Tetragonal HfMo2NbN4 from first principles

HfMo2NbN4 was modelled from HfTi2NbN4 (P4/mmm; itself made from TiN by substitution) by replacing Ti by Mo.

How was it computed?
Our DFT code relaxed the cell in r2SCAN, with our DFT code's soft PAW datasets, plane waves to 500 eV, Gaussian smearing of 0.1 eV. A copy was also relaxed with the hybrid HSE06 (our DFT code), PBEsol (our DFT code) and the machine-learned potential MACE-MPA-0.

Computing times, on virtual CPUs of a shared AMD EPYC server
Method | k-points | One run
r2SCAN (our DFT code) | 12×12×5 | 47 s on 1 CPU
r2SCAN (VASP) | 12×12×5 | not given
PBEsol (our DFT code) | 12×12×5 | 27 s on 1 CPU
TASK (VASP) | 12×12×5 | not given
r2SCAN (our DFT code, second run) | 12×12×5 | 25 s on 1 CPU
HSE06 (our DFT code) | 10×10×4 | 47 s on 4 CPUs
MACE-MPA-0 | n/a | under 1 s on 1 CPU
PBEsol+DMFT (w2dynamics) | 16×16×6 | not given
One run is the wall time to compute the 8-atom cell from scratch, at fixed geometry with those k-points, plus any analysis of its bands, orbitals and charges, which differs between methods. DMFT's k-points and times are for primitive cells, which can have fewer atoms, and one run covers its bands and all the iterations of its loop.

A machine-learned potential finds that this structure, once disturbed, distorts and gains at least 105 meV per atom. HSE06 tends to make a metal's bands too wide and its moments too large, so a GGA is often nearer to measurement. The density of states is a broadened average over interpolated bands, and can be 20% or more from the value at the Fermi level itself.

Where are the atoms?
The crystal is tetragonal (P4/mmm). Its primitive cell in extended XYZ format, in Å:
8
Lattice="3.1078 0 0 0 3.1078 0 0 0 8.8266" pbc="T T T"
N 0 0 2.206
N 1.554 1.554 4.413
N 0 0 6.62
N 1.554 1.554 0
Mo 1.554 1.554 2.137
Mo 1.554 1.554 6.69
Nb 0 0 0
Hf 0 0 4.413

What does the calculation predict?
Property | r2SCAN | HSE06 | PBEsol | MACE-MPA-0
Formation energy (eV/atom) | −0.833 | −0.705 | −0.886 | −0.794
Volume per atom (Å³) | 10.66 | 10.48 | 10.43 | 11.06
Bulk modulus (GPa) | n/a | n/a | 324 | 323
Density of states at E_F (states/eV per atom) | 0.59 | 0.46 | 0.59 | n/a
Highest phonon at Γ (cm⁻¹) | n/a | 630 | 603 | 623

It has no band gap in r2SCAN, and the states at the Fermi level are mainly Mo d. It has none in HSE06 either. Dynamical mean-field theory (PBEsol+DMFT in w2dynamics; U = 3.7 eV and J = 0.53 eV on Mo d; U = 3.1 eV and J = 0.48 eV on Nb d; a static U of 6 eV on N p) describes the paramagnet at 600 K. Such results depend on U and J, and some true Mott insulators stay metals. The paramagnet is a Fermi liquid. It has a mass enhancement of 1.2 and no large unscreened d moment.

What is known of its stability?
At 0 K, PBEsol finds it unstable, with imaginary vibration at the zone centre (down to 225i cm⁻¹).